Relaxed structures: WMoO6

Biaxial strain was applied to WMoO6 in the (001) plane. Positive strain is tensile. Indices refer to the conventional cell of the ordered crystal (P21/m). On the tetragonal axes of the simpler crystal in which Mo and W aren't told apart, (001) is of the type {100}. The atoms and the rest of the lattice relaxed, so that the only stress is the imposed one.

WMoO6 (P21/m), unstable to distortion according to a learned potential, relaxed in PBEsol (VASP):
{"group": "P2_1/m", "cell": {"a": 3.963, "b": 5.302, "c": 10.611, "beta": 90.01}, "sites": [["Mo", "2e", 0.075, 0.75, 0.876], ["O", "2a", 0, 0, 0], ["O", "2c", 0, 0, 0.5], ["O", "2e", 0.4896, 0.25, 0.6261], ["O", "2e", 0.4917, 0.25, 0.1238], ["O", "4f", 0.0013, 0.5011, 0.7512], ["W", "2e", 0.0647, 0.75, 0.374]]}

WMoO6 (P21/m), -0.5% biaxial strain in the (001) plane, relaxed in PBEsol (VASP):
{"group": "P2_1/m", "cell": {"a": 3.944, "b": 5.276, "c": 10.654, "beta": 90.01}, "sites": [["Mo", "2e", 0.0743, 0.75, 0.876], ["O", "2a", 0, 0, 0], ["O", "2c", 0, 0, 0.5], ["O", "2e", 0.4882, 0.25, 0.6261], ["O", "2e", 0.4899, 0.25, 0.1238], ["O", "4f", 0.0013, 0.5011, 0.7513], ["W", "2e", 0.0635, 0.75, 0.374]]}

WMoO6 (P21/m), -1% biaxial strain in the (001) plane, relaxed in PBEsol (VASP):
{"group": "P2_1/m", "cell": {"a": 3.924, "b": 5.249, "c": 10.699, "beta": 90.01}, "sites": [["Mo", "2e", 0.0736, 0.75, 0.876], ["O", "2a", 0, 0, 0], ["O", "2c", 0, 0, 0.5], ["O", "2e", 0.4869, 0.25, 0.6261], ["O", "2e", 0.4882, 0.25, 0.1238], ["O", "4f", 0.0014, 0.5011, 0.7513], ["W", "2e", 0.062, 0.75, 0.374]]}

WMoO6 (P21/m), -1.5% biaxial strain in the (001) plane, relaxed in PBEsol (VASP):
{"group": "P2_1/m", "cell": {"a": 3.904, "b": 5.223, "c": 10.745, "beta": 90.01}, "sites": [["Mo", "2e", 0.0728, 0.75, 0.876], ["O", "2a", 0, 0, 0], ["O", "2c", 0, 0, 0.5], ["O", "2e", 0.4858, 0.25, 0.6262], ["O", "2e", 0.4866, 0.25, 0.1238], ["O", "4f", 0.0014, 0.5011, 0.7514], ["W", "2e", 0.0604, 0.75, 0.374]]}

WMoO6 (P21/m), -1.5% biaxial strain in the (001) plane, other dimensions held, relaxed in PBEsol (VASP):
{"group": "P2_1/m", "cell": {"a": 3.904, "b": 5.223, "c": 10.611, "beta": 90.01}, "sites": [["Mo", "2e", 0.077, 0.75, 0.8761], ["O", "2a", 0, 0, 0], ["O", "2c", 0, 0, 0.5], ["O", "2e", 0.4825, 0.25, 0.6263], ["O", "2e", 0.483, 0.25, 0.1237], ["O", "4f", 0.0015, 0.5013, 0.7515], ["W", "2e", 0.0647, 0.75, 0.3739]]}
